Relaxed structures from a DFT study of interstitial Mg in WO3 (P21/c)

They can include metastable forms and reference structures, such as a clean host or a free molecule. Learned potentials proposed many of the starting structures, and made any amorphous part.

A periodic cell (MgO48W16, charge +1, net moment 1 μB), relaxed in DD-RSH-CAM:
65
Lattice="0 -10.3897 0 10.5708 0 0.0118 5.0934 -5.1948 7.7434" pbc="T T T"
O 1.346 -8.806 0.029
O 9.31 -6.73 0.044
O 9.212 -1.537 0.067
Mg 3.601 -9.129 0.381
O 2.523 -10.465 1.638
O 5.014 -10.177 1.597
W 6.641 -9.066 1.665
O 2.518 -5.328 1.743
O 5.094 -5.101 1.736
W 1.314 -3.906 1.667
W 6.472 -3.884 1.662
O 7.741 -10.515 1.799
O 10.373 -10.292 1.772
W 11.675 -9.065 1.767
O 7.758 -5.292 1.761
O 10.417 -5.09 1.816
O 2.752 -7.973 2.043
O 7.99 -7.886 2.077
O 5.353 -7.675 2.054
O 2.681 -2.672 2.092
O 5.335 -2.471 2.096
O 10.604 -2.515 2.093
W 9.165 -11.789 2.204
W 3.889 -11.661 2.179
O 10.616 -7.675 2.175
W 3.914 -6.515 2.223
W 9.151 -6.375 2.211
O 7.935 -2.729 2.157
O 11.823 -9.396 3.848
O 6.474 -9.304 3.842
O 11.831 -4.145 3.828
O 9.176 -11.475 3.92
O 3.896 -11.43 3.883
O 3.883 -6.291 3.921
O 9.097 -6.208 3.935
O 6.52 -4.273 3.882
O 7.625 -12.868 5.51
W 6.437 -8.98 5.536
W 11.753 -3.803 5.515
O 10.275 -13.176 5.561
O 12.973 -12.895 5.623
W 11.905 -9.141 5.567
O 10.294 -7.995 5.617
O 12.954 -7.722 5.634
O 7.634 -7.642 5.627
W 6.581 -3.92 5.561
O 5.013 -13.205 5.677
O 4.963 -7.97 5.651
W 9.102 -11.601 5.998
O 5.285 -10.555 5.977
O 10.535 -10.557 6.049
O 13.174 -10.354 5.974
O 7.881 -10.297 6.009
W 9.264 -6.58 6.03
O 10.578 -5.356 5.995
O 13.176 -5.122 5.982
W 14.539 -11.75 6.082
W 14.41 -6.401 6.116
O 5.3 -5.38 6.053
O 7.99 -4.963 6.226
O 11.705 -14.049 7.689
O 9.019 -12.25 7.652
O 6.407 -8.887 7.703
O 11.672 -8.869 7.7
O 9.124 -6.793 7.735
